Relaxed structures: CaLaPdCu

In CaLaPdCu, every Cu atom was replaced by Zn, Ag or Au. Each began in the structure of CaLaPdCu, and the atoms and the lattice relaxed within its symmetry.

CaLaPdZn (Amm2), relaxed in PBEsol:
{"group": "Amm2", "cell": {"a": 4.268, "b": 4.061, "c": 11.397}, "sites": [["Ca", "2a", 0, 0, 0.9976], ["La", "2b", 0.5, 0, 0.2781], ["Pd", "2a", 0, 0, 0.7136], ["Zn", "2b", 0.5, 0, 0.5688]]}

CaLaPdAg (Amm2), relaxed in PBEsol:
{"group": "Amm2", "cell": {"a": 4.431, "b": 3.975, "c": 11.364}, "sites": [["Ag", "2b", 0.5, 0, 0.5609], ["Ca", "2a", 0, 0, 0.9984], ["La", "2b", 0.5, 0, 0.2754], ["Pd", "2a", 0, 0, 0.7234]]}

CaLaPdAu (Amm2), relaxed in PBEsol:
{"group": "Amm2", "cell": {"a": 4.47, "b": 3.948, "c": 11.118}, "sites": [["Au", "2b", 0.5, 0, 0.5576], ["Ca", "2a", 0, 0, 0.0003], ["La", "2b", 0.5, 0, 0.2758], ["Pd", "2a", 0, 0, 0.7244]]}

CaLaPdAu (Amm2), held on the lattice of CaLaPdCu, relaxed in r2SCAN:
{"group": "Amm2", "cell": {"a": 4.407, "b": 4.05, "c": 10.987}, "sites": [["Au", "2b", 0.5, 0, 0.5562], ["Ca", "2a", 0, 0, 0.0001], ["La", "2b", 0.5, 0, 0.2765], ["Pd", "2a", 0, 0, 0.7253]]}

CaLaPdAu (Amm2), held on the lattice of CaLaPdCu, relaxed in PBEsol:
{"group": "Amm2", "cell": {"a": 4.355, "b": 3.978, "c": 10.877}, "sites": [["Au", "2b", 0.5, 0, 0.5565], ["Ca", "2a", 0, 0, 0.9995], ["La", "2b", 0.5, 0, 0.2768], ["Pd", "2a", 0, 0, 0.7254]]}
